Computed properties of MgRh6SiAs3 (P-6m2)

The starting structure is a calculated one, made by putting other elements into a structure from the Materials Project or the Crystallography Open Database and relaxing it with the learned potential PET-OMat.

r2SCAN: meta-GGA DFT (our DFT code), gave the structure
PBEsol: plane-wave DFT (our DFT code), relaxed for itself
PET-OMAD-S: machine-learned potential, relaxed for itself
HSE06: hybrid DFT (our DFT code), relaxed for itself

Computing times, on virtual CPUs of a shared AMD EPYC server
Method | k-points | One run
r2SCAN (our DFT code) | 5×5×8 | 63 s on 1 CPU
r2SCAN (VASP) | 5×5×8 | not given
PBEsol (our DFT code) | 5×5×8 | 31 s on 1 CPU
r2SCAN-L (VASP) | 5×5×8 | not given
r2SCAN+SOC (our DFT code) | 5×5×8 | 80 s on 2 CPUs
HSE06 (our DFT code) | 5×5×8 | 96 s on 6 CPUs
PET-OMAD-S | n/a | under 1 s on 1 CPU
One run is the wall time to compute the 11-atom cell from scratch, at fixed geometry with those k-points, plus any analysis of its bands, orbitals and charges, which differs between methods.

HSE06 tends to make a metal's bands too wide and its moments too large, so a GGA is often nearer to measurement. The density of states is a broadened average over interpolated bands, and can be 20% or more from the value at the Fermi level itself. The k-mesh alone can make changes of about 3% in the density of states, so its trend here is hardly resolved.

The crystal is hexagonal (P-6m2). Its primitive cell in POSCAR format:
MgRh6SiAs3
1.0
7.218 0 0
-3.609 6.2509 0
0 0 3.6149
Mg Si As Rh
1 1 3 6
Direct
0 0 0
0.3333 0.6667 0
0.8135 0.1865 0.5
0.373 0.1865 0.5
0.8135 0.627 0.5
0.5334 0.4666 0
0.9332 0.4666 0
0.5334 0.0668 0
0.1991 0.8009 0.5
0.6019 0.8009 0.5
0.1991 0.3981 0.5

Formation energy (eV/atom): r2SCAN gives −0.683, PBEsol gives −0.664, PET-OMAD-S gives −0.657, HSE06 gives −0.864
Bulk modulus (GPa): PBEsol gives 204, PET-OMAD-S gives 189, HSE06 gives 210
Density of states within 0.4 eV of E_F (states/eV per atom): r2SCAN gives 0.43, PBEsol gives 0.45, HSE06 gives 0.32
Shear modulus (GPa): PBEsol gives 69, PET-OMAD-S gives 61, HSE06 gives 75

At 0 K, PBEsol finds no imaginary vibration at the zone centre.